Relaxed structures: TiNb5N6

In TiNb5N6, every Ti atom was replaced by Zr or Mo. Each began in the structure of TiNb5N6, and the atoms and the lattice relaxed within its symmetry.

TiNb5N6 (Cmmm), unstable to distortion according to a learned potential, relaxed in PBE (GPAW):
{"group": "Cmmm", "cell": {"a": 4.369, "b": 13.167, "c": 4.403}, "sites": [["N", "2a", 0, 0, 0], ["N", "2c", 0, 0.5, 0.5], ["N", "4i", 0, 0.3392, 0], ["N", "4j", 0, 0.1661, 0.5], ["Nb", "2d", 0, 0, 0.5], ["Nb", "4i", 0, 0.1706, 0], ["Nb", "4j", 0, 0.3336, 0.5], ["Ti", "2b", 0, 0.5, 0]]}

TiNb5N6 (Cmmm), unstable to distortion according to a learned potential, relaxed in SCAN (VASP):
{"group": "Cmmm", "cell": {"a": 4.39, "b": 13.274, "c": 4.431}, "sites": [["N", "2a", 0, 0, 0], ["N", "2c", 0, 0.5, 0.5], ["N", "4i", 0, 0.3428, 0], ["N", "4j", 0, 0.1652, 0.5], ["Nb", "2d", 0, 0, 0.5], ["Nb", "4i", 0, 0.1739, 0], ["Nb", "4j", 0, 0.3327, 0.5], ["Ti", "2b", 0, 0.5, 0]]}

ZrNb5N6 (Cmmm), unstable to distortion according to a learned potential, relaxed in PBE (GPAW):
{"group": "Cmmm", "cell": {"a": 4.419, "b": 13.351, "c": 4.452}, "sites": [["N", "2a", 0, 0, 0], ["N", "2c", 0, 0.5, 0.5], ["N", "4i", 0, 0.3346, 0], ["N", "4j", 0, 0.1651, 0.5], ["Nb", "2d", 0, 0, 0.5], ["Nb", "4i", 0, 0.1725, 0], ["Nb", "4j", 0, 0.3306, 0.5], ["Zr", "2b", 0, 0.5, 0]]}

MoNb5N6 (Cmmm), unstable to distortion according to a learned potential, relaxed in SCAN (VASP):
{"group": "Cmmm", "cell": {"a": 4.429, "b": 13.286, "c": 4.418}, "sites": [["Mo", "2b", 0, 0.5, 0], ["N", "2a", 0, 0, 0], ["N", "2c", 0, 0.5, 0.5], ["N", "4i", 0, 0.3324, 0], ["N", "4j", 0, 0.1691, 0.5], ["Nb", "2d", 0, 0, 0.5], ["Nb", "4i", 0, 0.1624, 0], ["Nb", "4j", 0, 0.3384, 0.5]]}
